Relaxed structures: BaIrRhO6

The Rh and Ir atoms of BaIrRhO6 were arranged in different patterns on the sites that they share. All patterns used one cell of 18 atoms with 4 of these sites, and the atoms and the lattice relaxed.

BaIrRhO6 (P-31c), relaxed in PBEsol (VASP):
{"group": "P-31c", "cell": {"a": 5.277, "c": 10.94}, "sites": [["Ba", "2b", 0, 0, 0], ["Ir", "2d", "1/3", "2/3", 0.75], ["O", "12i", 0.0022, 0.3946, 0.8481], ["Rh", "2c", "1/3", "2/3", 0.25]]}

BaIrRhO6 (P-31m), spin-polarized, relaxed in r2SCAN (VASP):
{"group": "P-31m", "cell": {"a": 5.294, "c": 11.104}, "sites": [["Ba", "2e", 0, 0, 0.2411], ["Ir", "2d", "1/3", "2/3", 0.5], ["O", "6k", 0, 0.3919, 0.5969], ["O", "6k", 0, 0.3969, 0.0975], ["Rh", "2c", "1/3", "2/3", 0]]}
